Relaxed structures: SiO2

Films of SiO2 with (110) faces were cut to different thicknesses. Each has the bulk's composition, and bare surfaces. The in-plane lattice was held at the bulk's, and all atoms relaxed.

SiO2 (I-4), relaxed in PBE (Quantum ESPRESSO):
{"group": "I-4", "cell": {"a": 8.828, "c": 5.069}, "sites": [["O", "8g", 0.0036, 0.7953, 0.421], ["O", "8g", 0.2078, 0.7295, 0.786], ["Si", "8g", 0.1754, 0.1771, 0.4828]]}

The (110) surface of SiO2 (I-4), 6.3 Å film, relaxed in PBE (Quantum ESPRESSO):
12
Lattice="6.7366 0.0039 0 -1.9091 4.6946 0 0 0 18.9818" pbc="T T F"
O 2.509 1.576 6.597
Si 3.148 0.548 7.522
O 4.688 0.571 8.033
O 0.458 4.072 8.323
Si 5.551 0.527 9.423
O 4.718 4.01 9.361
O -0.395 1.931 9.621
Si -0.47 3.549 9.559
O 4.521 0.253 10.658
O 0.117 4.183 10.949
Si 3.145 0.547 11.46
O 2.885 1.729 12.385

The (110) surface of SiO2 (I-4), 12.5 Å film, relaxed in PBE (Quantum ESPRESSO):
24
Lattice="6.7366 0.0039 0 -1.9091 4.6946 0 0 0 25.2349" pbc="T T F"
O 2.465 1.688 6.662
Si 3.06 0.601 7.547
O 4.592 0.55 8.073
O 0.334 4.097 8.263
Si 5.482 0.538 9.44
O 4.639 4.01 9.39
Si -0.54 3.561 9.527
O -0.449 1.941 9.58
O 4.512 0.326 10.727
O 0.078 4.166 10.908
Si 3.236 0.138 11.709
O 2.773 1.599 12.251
O 1.726 3.909 12.984
Si 2.414 2.539 13.526
O 3.773 2.933 14.327
O 1.368 1.783 14.508
O 5.704 1.707 15.655
Si 4.638 2.931 15.707
Si 0.525 1.258 15.795
O -1.294 4.333 15.845
O 3.638 2.706 16.972
O 1.155 1.888 17.162
Si 2.216 2.994 17.687
O 1.884 4.187 18.573

The (110) surface of SiO2 (I-4), 18.8 Å film, relaxed in PBE (Quantum ESPRESSO):
36
Lattice="6.7366 0.0039 0 -1.9091 4.6946 0 0 0 31.4881" pbc="T T F"
O 2.41 1.696 6.67
Si 3.024 0.612 7.547
O 4.561 0.57 8.057
O 0.314 4.101 8.27
Si 5.446 0.548 9.429
O 4.606 4.023 9.373
Si -0.575 3.571 9.527
O -0.488 1.951 9.586
O 4.47 0.321 10.708
O 0.031 4.18 10.912
Si 3.2 0.147 11.701
O 2.757 1.617 12.238
O 1.694 3.92 12.976
Si 2.347 2.533 13.517
O 1.257 1.752 14.429
O 3.667 2.895 14.389
O 5.642 1.694 15.669
Si 4.575 2.919 15.734
Si 0.468 1.249 15.754
O -1.35 4.321 15.819
O 1.135 1.865 17.099
O 3.659 2.729 17.059
Si 2.334 2.527 17.971
O 1.833 3.976 18.512
O 2.679 1.585 19.25
Si 3.387 0.223 19.787
O 4.751 0.628 20.576
O 0.448 4.156 20.78
O 4.77 4.089 21.902
Si 5.611 0.616 21.961
O -0.324 2.018 22.115
Si -0.41 3.638 22.059
O 4.605 0.375 23.218
O 0.208 4.271 23.431
Si 3.19 0.679 23.941
O 2.872 1.884 24.818
